Orthorhombic Ti2Cu3Ag3 from first principles

Ti2Cu3Ag3 was derived from TiCu3 (Pmmn) by making a 1 + 1 superlattice of Cu and Ag (100) planes.

Structure relaxed by r2SCAN in the program VASP. Relaxed separately: PBEsol (GPAW) and the machine-learned potential PET-MAD-S 1.6.

Computing times, on virtual CPUs of a shared AMD EPYC server
Method | k-points | One run
r2SCAN (VASP) | 8×8×6 | not given
r2SCAN (GPAW) | 8×8×6 | 5.3 min on 8 CPUs
PBEsol (GPAW) | 8×8×6 | 2.5 min on 8 CPUs
MS0 (VASP) | 8×8×6 | not given
PET-MAD-S 1.6 | n/a | under 1 s on 1 CPU
PBEsol+DMFT (w2dynamics) | 8×8×6 | not given
One run is the wall time to compute the 8-atom cell from scratch, at fixed geometry with those k-points, plus any analysis of its bands, orbitals and charges, which differs between methods. DMFT's k-points and times are for primitive cells, which can have fewer atoms, and one run covers its bands and all the iterations of its loop.

The density of states is a broadened average over interpolated bands, and can be 20% or more from the value at the Fermi level itself.

The crystal is orthorhombic (Pmm2). Its primitive cell in extended XYZ format, in Å:
8
Lattice="0 0 -4.4792 0 -4.6614 0 -5.7027 0 0" pbc="T T T"
Ti -2.851 -3.914 -2.24
Ti 0 -0.749 0
Ag 0 -3.836 -2.24
Ag -1.459 -1.557 -2.24
Ag -4.244 -1.557 -2.24
Cu -2.851 -0.758 0
Cu -1.531 -3.138 0
Cu -4.172 -3.138 0

Method | Formation energy (eV/atom) | Volume per atom (Å³) | Bulk modulus (GPa) | Density of states within 0.4 eV of E_F (states/eV per atom)
r2SCAN | 0.079 | 14.88 | n/a | 0.63
PBEsol | 0.022 | 14.56 | n/a | 0.64
PET-MAD-S 1.6 | 0.079 | 14.92 | 118 | n/a

It has no band gap in r2SCAN, and the states at the Fermi level are mainly Ti d. Dynamical mean-field theory (PBEsol+DMFT in w2dynamics; U = 3.7 eV and J = 0.57 eV on Ti d) describes the paramagnet at 600 K. Such results depend on U and J. The paramagnet is a Fermi liquid. It has a mass enhancement of 1.3 and no large unscreened d moment.

At 0 K, PET-MAD-S 1.6 finds no imaginary vibration in a supercell of 64 atoms. In r2SCAN it is unstable against its elements.